Computed properties of Li2TaSbO6 (C2/m)

This crystal was modelled from Li2TaNbO6 (C2; itself made from LiNbO3 by substitution) by rearranging the Nb and Ta atoms into a pattern of space group C2/m, then replacing Nb by Sb.

Method
Structure relaxed by LDA in the program VASP. Also run on that structure: the hybrid r2SCAN0 (VASP). Relaxed separately: the machine-learned potential PET-OMat-S.

Computing times, on virtual CPUs of a shared Intel Xeon (Granite Rapids) server
Method | k-points | One run
LDA (VASP) | 5×5×2 | 5.1 min on 1 CPU
r2SCAN+rVV10 (VASP) | 5×5×2 | 8.6 min on 2 CPUs
r2SCAN0 (VASP) | 3×3×1 | 8.9 min on 2 CPUs
PET-OMat-S | n/a | under 1 s on 1 CPU
One run is the wall time to compute the 20-atom cell from scratch, at fixed geometry with those k-points, plus any analysis of its bands, orbitals and charges, which differs between methods.

Structure
The crystal is monoclinic (C2/m). Its primitive cell in POSCAR format:
Li2TaSbO6
1.0
2.3375 -4.4607 0.0407
-3.0166 -4.4235 0.0203
-1.0888 2.0778 -9.6416
Li O Sb Ta
4 12 2 2
Direct
0.347 0.3055 0.7477
0.3475 0.3055 0.2523
0.6525 0.6945 0.7477
0.653 0.6945 0.2523
0.2085 0 0.6058
0.2029 0 0.1112
0.7971 0 0.8888
0.7915 0 0.3942
0.5521 0.4082 0.62
0.547 0.4002 0.1209
0.0528 0.4002 0.8791
0.0397 0.4082 0.38
0.453 0.5998 0.8791
0.4479 0.5918 0.38
0.9603 0.5918 0.62
0.9472 0.5998 0.1209
0.1595 0.681 0
0.8405 0.319 0
0.1586 0.6829 0.5
0.8414 0.3171 0.5

Properties
Property | Method and value
Band gap (eV) | LDA gives 3.28, r2SCAN0 gives 6.18
Formation energy (eV/atom) | LDA gives −2.490
Volume per atom (Å³) | LDA gives 11.45, PET-OMat-S gives 12.47
Harmonic-mean electron mass (m_e) | LDA gives 0.609
Highest TO phonon at Γ (cm⁻¹) | PET-OMat-S gives 760

In LDA the gap is indirect; the valence edge is mainly O p; the conduction edge is mainly O p, Sb s and O s.

Stability
At 0 K, LDA in our DFT code finds it unstable against strain.